Relaxed structures: TiVW4N6

In TiVW4N6, one N atom in 12 (site 4 of 6) was replaced by C, O or S. All runs used one cell of 24 atoms, in which the atoms and the lattice relaxed.

TiVW4N6 (Pm), relaxed in r2SCAN+rVV10:
{"group": "Pm", "cell": {"a": 5.673, "b": 2.799, "c": 7.499, "beta": 100.79}, "sites": [["N", "1a", 0.0541, 0, 0.2203], ["N", "1a", 0.2278, 0, 0.8914], ["N", "1a", 0.3894, 0, 0.5547], ["N", "1a", 0.5535, 0, 0.219], ["N", "1a", 0.719, 0, 0.8927], ["N", "1a", 0.8895, 0, 0.5567], ["Ti", "1b", 0.8295, 0.5, 0.3316], ["V", "1b", 0.4979, 0.5, 0.9995], ["W", "1b", 0.001, 0.5, 0.9984], ["W", "1b", 0.169, 0.5, 0.6697], ["W", "1b", 0.3361, 0.5, 0.3288], ["W", "1b", 0.6665, 0.5, 0.6706]]}

TiVW4N6 (Pm), relaxed in HSEsol:
{"group": "Pm", "cell": {"a": 5.625, "b": 2.771, "c": 7.434, "beta": 100.8}, "sites": [["N", "1b", 0.0535, 0.5, 0.2205], ["N", "1b", 0.2286, 0.5, 0.8923], ["N", "1b", 0.3893, 0.5, 0.5543], ["N", "1b", 0.5538, 0.5, 0.2181], ["N", "1b", 0.7184, 0.5, 0.8931], ["N", "1b", 0.8897, 0.5, 0.5564], ["Ti", "1a", 0.8291, 0, 0.3313], ["V", "1a", 0.4978, 0, 0.9994], ["W", "1a", 0.0012, 0, 0.9984], ["W", "1a", 0.1704, 0, 0.6703], ["W", "1a", 0.3358, 0, 0.3288], ["W", "1a", 0.6657, 0, 0.6706]]}

TiVW4N6 (Pm), relaxed in HSE06:
{"group": "Pm", "cell": {"a": 5.658, "b": 2.786, "c": 7.477, "beta": 100.82}, "sites": [["N", "1b", 0.0536, 0.5, 0.2203], ["N", "1b", 0.2281, 0.5, 0.892], ["N", "1b", 0.3893, 0.5, 0.5543], ["N", "1b", 0.5534, 0.5, 0.2185], ["N", "1b", 0.719, 0.5, 0.8928], ["N", "1b", 0.8899, 0.5, 0.5568], ["Ti", "1a", 0.829, 0, 0.3313], ["V", "1a", 0.4977, 0, 0.9993], ["W", "1a", 0.0014, 0, 0.9982], ["W", "1a", 0.1706, 0, 0.6703], ["W", "1a", 0.3357, 0, 0.3288], ["W", "1a", 0.6656, 0, 0.6707]]}

C substituting for N (site 4 of 6) in TiVW4N6 (Pm), 1 in 12, relaxed in r2SCAN:
24
Lattice="0 -5.5944 0 5.7005 0 0.0045 -1.4193 -2.7972 7.397" pbc="T T T"
C 0.006 -5.594 1.624
N 2.846 -5.594 1.626
N 0.003 -2.797 1.624
N 2.839 -2.797 1.607
W 1.447 -4.202 2.432
W 1.447 -1.392 2.432
Ti 4.259 -4.197 2.456
Ti 4.259 -1.398 2.456
N 1.437 -5.594 4.111
N 4.275 -5.594 4.134
N 1.424 -2.797 4.107
N 4.281 -2.797 4.128
W 0.013 -6.991 4.957
W 2.844 -6.993 4.968
W 0.013 -4.197 4.957
W 2.844 -4.196 4.968
N 0.038 -5.594 6.597
N 2.826 -5.594 6.612
N 0.035 -2.797 6.585
N 2.832 -2.797 6.598
W -1.409 -6.998 7.386
V 1.42 -6.991 7.392
W -1.409 -4.191 7.386
V 1.42 -4.197 7.392

C substituting for N (site 4 of 6) in TiVW4N6 (Pm), 1 in 12, relaxed in PBEsol:
24
Lattice="0 -5.5695 0 5.6721 0 0.0047 -1.4119 -2.7847 7.3612" pbc="T T T"
C 0.005 -5.569 1.619
N 2.836 -5.569 1.614
N 0 -2.785 1.62
N 2.83 -2.785 1.596
W 1.442 -4.182 2.42
Ti 4.238 -4.177 2.445
W 1.442 -1.388 2.42
Ti 4.238 -1.393 2.445
N 1.429 -5.569 4.09
N 4.254 -5.569 4.108
N 1.418 -2.785 4.088
N 4.258 -2.785 4.104
W 0.011 -6.961 4.932
W 2.831 -6.962 4.943
W 0.011 -4.178 4.932
W 2.831 -4.177 4.943
N 0.042 -5.569 6.567
N 2.806 -5.569 6.583
N 0.038 -2.785 6.558
N 2.814 -2.785 6.571
W -1.404 -6.965 7.351
V 1.414 -6.961 7.357
W -1.404 -4.174 7.351
V 1.414 -4.178 7.357

C substituting for N (site 4 of 6) in TiVW4N6 (Pm), 1 in 12, relaxed in r2SCAN+rVV10:
24
Lattice="0 -5.5867 0 5.6879 0 0.0045 -1.4161 -2.7934 7.3805" pbc="T T T"
C 0.005 -5.587 1.622
N 2.842 -5.587 1.621
N 0.002 -2.793 1.622
N 2.834 -2.793 1.602
W 1.444 -4.196 2.427
W 1.444 -1.39 2.427
Ti 4.25 -4.191 2.451
Ti 4.25 -1.396 2.451
N 1.433 -5.587 4.102
N 4.265 -5.587 4.123
N 1.421 -2.793 4.098
N 4.271 -2.793 4.117
W 0.013 -6.982 4.946
W 0.013 -4.191 4.946
W 2.837 -6.983 4.956
W 2.837 -4.19 4.956
N 0.039 -5.587 6.583
N 2.819 -5.587 6.598
N 0.036 -2.793 6.572
N 2.824 -2.793 6.584
W -1.407 -6.988 7.37
V 1.418 -6.982 7.376
W -1.407 -4.185 7.37
V 1.418 -4.191 7.376

C substituting for N (site 4 of 6) in TiVW4N6 (Pm), 1 in 12, relaxed in HSE06:
24
Lattice="0 -5.5631 0 5.6745 0 0.0041 -1.4133 -2.7815 7.3557" pbc="T T T"
C 0.002 -5.563 1.616
N 2.834 -5.563 1.612
N 0.001 -2.782 1.615
N 2.828 -2.782 1.594
W 1.441 -4.178 2.42
Ti 4.239 -4.174 2.44
W 1.441 -1.385 2.42
Ti 4.239 -1.389 2.44
N 1.43 -5.563 4.085
N 4.257 -5.563 4.109
N 1.418 -2.782 4.082
N 4.263 -2.782 4.104
W 0.018 -6.952 4.932
W 2.825 -6.954 4.941
W 0.018 -4.174 4.932
W 2.825 -4.172 4.941
N 0.039 -5.563 6.564
N 2.811 -5.563 6.577
N 0.036 -2.782 6.554
N 2.817 -2.782 6.564
W -1.402 -6.958 7.343
V 1.412 -6.953 7.35
W -1.402 -4.169 7.343
V 1.412 -4.174 7.35

O substituting for N (site 4 of 6) in TiVW4N6 (Pm), 1 in 12, relaxed in r2SCAN:
24
Lattice="0 -5.637 0 5.6783 0 0.0084 -1.4087 -2.8185 7.3783" pbc="T T T"
O -0.038 -5.637 1.637
N 2.822 -5.637 1.626
N 0.01 -2.819 1.622
N 2.848 -2.819 1.638
W 1.476 -4.207 2.44
W 1.476 -1.43 2.44
Ti 4.226 -4.213 2.467
Ti 4.226 -1.424 2.467
N 1.428 -5.637 4.079
N 4.273 -5.637 4.109
N 1.446 -2.819 4.107
N 4.266 -2.819 4.119
W 0.015 -7.051 4.937
W 0.015 -4.223 4.937
W 2.845 -7.045 4.95
W 2.845 -4.229 4.95
N 0.035 -5.637 6.562
N 2.818 -5.637 6.579
N 0.021 -2.819 6.593
N 2.835 -2.819 6.603
W 4.273 -7.021 7.348
W 4.273 -4.253 7.348
V 1.414 -7.05 7.382
V 1.414 -4.224 7.382

O substituting for N (site 4 of 6) in TiVW4N6 (Pm), 1 in 12, relaxed in PBEsol:
24
Lattice="0 -5.611 0 5.6502 0 0.0086 -1.4014 -2.8055 7.3439" pbc="T T T"
O -0.046 -5.611 1.635
N 2.811 -5.611 1.616
N 0.009 -2.805 1.616
N 2.835 -2.805 1.628
W 1.465 -4.189 2.427
W 1.465 -1.422 2.427
Ti 4.21 -4.194 2.454
Ti 4.21 -1.417 2.454
N 1.421 -5.611 4.061
N 4.25 -5.611 4.088
N 1.44 -2.805 4.084
N 4.244 -2.805 4.094
W 0.015 -7.018 4.912
W 2.832 -7.012 4.927
W 0.015 -4.203 4.912
W 2.832 -4.21 4.927
N 0.038 -5.611 6.535
N 2.803 -5.611 6.553
N 0.026 -2.805 6.563
N 2.817 -2.805 6.575
V 1.41 -7.016 7.346
W 4.253 -6.991 7.318
V 1.41 -4.206 7.346
W 4.253 -4.231 7.318

O substituting for N (site 4 of 6) in TiVW4N6 (Pm), 1 in 12, relaxed in r2SCAN+rVV10:
24
Lattice="0 -5.6285 0 5.6652 0 0.0083 -1.4055 -2.8143 7.3618" pbc="T T T"
O -0.038 -5.629 1.635
N 2.818 -5.629 1.62
N 0.009 -2.814 1.62
N 2.842 -2.814 1.632
W 1.471 -4.201 2.434
W 1.471 -1.428 2.434
Ti 4.218 -4.207 2.46
Ti 4.218 -1.422 2.46
N 1.424 -5.629 4.07
N 4.263 -5.629 4.098
N 1.442 -2.814 4.098
N 4.256 -2.814 4.108
W 0.015 -7.041 4.925
W 2.838 -7.034 4.939
W 0.015 -4.217 4.925
W 2.838 -4.223 4.939
N 0.036 -5.629 6.548
N 2.81 -5.629 6.565
N 0.022 -2.814 6.579
N 2.827 -2.814 6.59
W 4.263 -7.011 7.333
W 4.263 -4.246 7.333
V 1.412 -7.039 7.365
V 1.412 -4.218 7.365

O substituting for N (site 4 of 6) in TiVW4N6 (Pm), 1 in 12, relaxed in HSE06:
24
Lattice="0 -5.6035 0 5.6532 0 0.006 -1.4055 -2.8017 7.3396" pbc="T T T"
V 2.809 -4.206 0.004
V 2.809 -1.397 0.004
O -0.038 -5.603 1.626
N 2.816 -5.603 1.609
N 0.009 -2.802 1.616
N 2.841 -2.802 1.623
W 1.469 -4.182 2.424
W 1.469 -1.422 2.424
Ti 4.202 -4.187 2.45
Ti 4.202 -1.417 2.45
N 1.419 -5.603 4.054
N 4.254 -5.603 4.085
N 1.439 -2.802 4.084
N 4.247 -2.802 4.094
W 0.017 -7.01 4.915
W 2.826 -7.002 4.924
W 0.017 -4.197 4.915
W 2.826 -4.205 4.924
N 0.036 -5.603 6.532
N 2.795 -5.603 6.546
N 0.02 -2.802 6.564
N 2.816 -2.802 6.567
W 4.252 -6.978 7.304
W 4.252 -4.229 7.304

S substituting for N (site 4 of 6) in TiVW4N6 (Pm), 1 in 12, relaxed in r2SCAN:
24
Lattice="0 -5.6792 0 5.7609 0 -0.0034 -1.4447 -2.8396 7.4712" pbc="T T T"
N 0.021 -2.84 1.625
N 2.886 -2.84 1.605
S -0.052 -5.679 1.656
N 2.864 -5.679 1.672
W 1.521 -4.218 2.489
Ti 4.23 -4.206 2.532
W 1.521 -1.462 2.489
Ti 4.23 -1.474 2.532
N 1.456 -5.679 4.164
N 4.308 -5.679 4.193
N 1.441 -2.84 4.17
N 4.324 -2.84 4.182
W 0.018 -7.101 5.004
W 2.86 -7.098 5.019
W 0.018 -4.257 5.004
W 2.86 -4.26 5.019
N 0.064 -5.679 6.637
N 0.028 -2.84 6.623
N 2.852 -2.84 6.634
N 2.826 -5.679 6.657
W 4.334 -7.049 7.361
W 4.334 -4.31 7.361
V 1.42 -7.09 7.454
V 1.42 -4.269 7.454

S substituting for N (site 4 of 6) in TiVW4N6 (Pm), 1 in 12, relaxed in PBEsol:
24
Lattice="0 -5.6524 0 5.7299 0 -0.0027 -1.4359 -2.8262 7.4336" pbc="T T T"
N 0.018 -2.826 1.62
N 2.872 -2.826 1.592
S -0.059 -5.652 1.656
N 2.852 -5.652 1.658
W 1.513 -4.198 2.476
Ti 4.21 -4.183 2.519
W 1.513 -1.454 2.476
Ti 4.21 -1.469 2.519
N 1.45 -5.652 4.139
N 1.433 -2.826 4.149
N 4.285 -5.652 4.167
N 4.301 -2.826 4.161
W 0.017 -7.067 4.975
W 2.847 -7.065 4.993
W 0.017 -4.238 4.975
W 2.847 -4.24 4.993
N 0.069 -5.652 6.606
N 2.808 -5.652 6.626
N 0.03 -2.826 6.594
N 2.835 -2.826 6.605
W 4.31 -7.017 7.329
W 4.31 -4.288 7.329
V 1.416 -7.058 7.418
V 1.416 -4.247 7.418

S substituting for N (site 4 of 6) in TiVW4N6 (Pm), 1 in 12, relaxed in r2SCAN+rVV10:
24
Lattice="0 -5.671 0 5.7473 0 -0.003 -1.4407 -2.8355 7.4534" pbc="T T T"
N 0.019 -2.836 1.623
N 2.881 -2.836 1.599
S -0.052 -5.671 1.653
N 2.859 -5.671 1.665
W 1.517 -4.212 2.483
Ti 4.221 -4.199 2.525
W 1.517 -1.459 2.483
Ti 4.221 -1.472 2.525
N 1.453 -5.671 4.153
N 4.298 -5.671 4.182
N 1.437 -2.836 4.16
N 4.314 -2.836 4.172
W 0.019 -7.091 4.992
W 2.854 -7.088 5.007
W 0.019 -4.251 4.992
W 2.854 -4.254 5.007
N 0.066 -5.671 6.622
N 2.818 -5.671 6.642
N 0.029 -2.835 6.609
N 2.844 -2.836 6.62
W 4.323 -7.039 7.345
W 4.323 -4.303 7.345
V 1.418 -7.08 7.437
V 1.418 -4.262 7.437

S substituting for N (site 4 of 6) in TiVW4N6 (Pm), 1 in 12, relaxed in HSEsol:
24
Lattice="0 -5.6177 0 5.7003 0 -0.0053 -1.432 -2.8088 7.3808" pbc="T T T"
S -0.056 -5.618 1.638
N 2.839 -5.618 1.643
N 0.017 -2.809 1.606
N 2.858 -2.809 1.576
W 1.5 -4.173 2.458
Ti 4.184 -4.161 2.493
Ti 4.184 -1.456 2.493
W 1.5 -1.445 2.458
N 1.438 -5.618 4.109
N 4.26 -5.618 4.134
N 1.424 -2.809 4.118
N 4.276 -2.809 4.127
W 0.022 -7.024 4.946
W 0.022 -4.211 4.946
W 2.825 -7.021 4.958
W 2.825 -4.214 4.958
N 0.033 -2.809 6.55
N 0.069 -5.618 6.562
N 2.786 -5.618 6.581
N 2.815 -2.809 6.56
W 4.287 -6.972 7.271
W 4.287 -4.263 7.271
V 1.403 -7.012 7.364
V 1.403 -4.224 7.364

S substituting for N (site 4 of 6) in TiVW4N6 (Pm), 1 in 12, relaxed in HSE06:
24
Lattice="0 -5.6493 0 5.7339 0 -0.0058 -1.4411 -2.8246 7.4241" pbc="T T T"
S -0.054 -5.649 1.644
N 0.019 -2.825 1.614
N 2.873 -2.825 1.591
N 2.853 -5.649 1.657
W 1.509 -4.197 2.473
Ti 4.207 -4.186 2.508
W 1.509 -1.453 2.473
Ti 4.207 -1.463 2.508
N 1.446 -5.649 4.135
N 1.432 -2.825 4.142
N 4.285 -5.649 4.16
N 4.302 -2.825 4.151
W 0.022 -7.064 4.977
W 2.841 -7.061 4.988
W 0.022 -4.234 4.977
W 2.841 -4.238 4.988
N 0.067 -5.649 6.598
N 2.805 -5.649 6.618
N 0.031 -2.825 6.585
N 2.834 -2.825 6.596
W 4.313 -7.011 7.31
W 4.313 -4.288 7.31
V 1.409 -7.05 7.407
V 1.409 -4.249 7.407
